Relaxed structures: Co6Pd

Biaxial strain was applied to Co6Pd in the (001) plane. Positive strain is tensile. Indices refer to the conventional cell of the ordered crystal (C2/m). On the cubic axes of the simpler crystal in which Co and Pd aren't told apart, (001) is of the type {210}. The atoms and the rest of the lattice relaxed, so that the only stress is the imposed one.

Co6Pd (C2/m), -2.4% biaxial strain in the (001) plane, spin-polarized, relaxed in PBEsol (VASP):
{"group": "C2/m", "cell": {"a": 7.721, "b": 3.449, "c": 5.75, "beta": 98.66}, "sites": [["Co", "4i", 0.0726, 0, 0.7034], ["Co", "4i", 0.1441, 0.5, 0.4348], ["Co", "4i", 0.2187, 0, 0.1598], ["Pd", "2b", 0, 0.5, 0]]}

Co6Pd (C2/m), -1.2% biaxial strain in the (001) plane, spin-polarized, relaxed in PBEsol (VASP):
{"group": "C2/m", "cell": {"a": 7.815, "b": 3.491, "c": 5.667, "beta": 98.34}, "sites": [["Co", "4i", 0.0737, 0, 0.7034], ["Co", "4i", 0.144, 0.5, 0.4359], ["Co", "4i", 0.2175, 0, 0.1573], ["Pd", "2b", 0, 0.5, 0]]}

Co6Pd (C2/m), +1.2% biaxial strain in the (001) plane, spin-polarized, relaxed in PBEsol (VASP):
{"group": "C2/m", "cell": {"a": 8.005, "b": 3.576, "c": 5.516, "beta": 97.52}, "sites": [["Co", "4i", 0.0758, 0, 0.703], ["Co", "4i", 0.1439, 0.5, 0.4381], ["Co", "4i", 0.2153, 0, 0.1528], ["Pd", "2b", 0, 0.5, 0]]}

Co6Pd (C2/m), +2.4% biaxial strain in the (001) plane, spin-polarized, relaxed in PBEsol (VASP):
{"group": "C2/m", "cell": {"a": 8.101, "b": 3.618, "c": 5.439, "beta": 96.9}, "sites": [["Co", "4i", 0.0769, 0, 0.7026], ["Co", "4i", 0.144, 0.5, 0.4392], ["Co", "4i", 0.2141, 0, 0.1507], ["Pd", "2b", 0, 0.5, 0]]}

Co6Pd (C2/m), +2.4% biaxial strain in the (001) plane, other dimensions held, spin-polarized, relaxed in PBEsol (VASP):
{"group": "C2/m", "cell": {"a": 8.1, "b": 3.618, "c": 5.594, "beta": 98.17}, "sites": [["Co", "4i", 0.0759, 0, 0.7031], ["Co", "4i", 0.144, 0.5, 0.4384], ["Co", "4i", 0.2159, 0, 0.1534], ["Pd", "2b", 0, 0.5, 0]]}
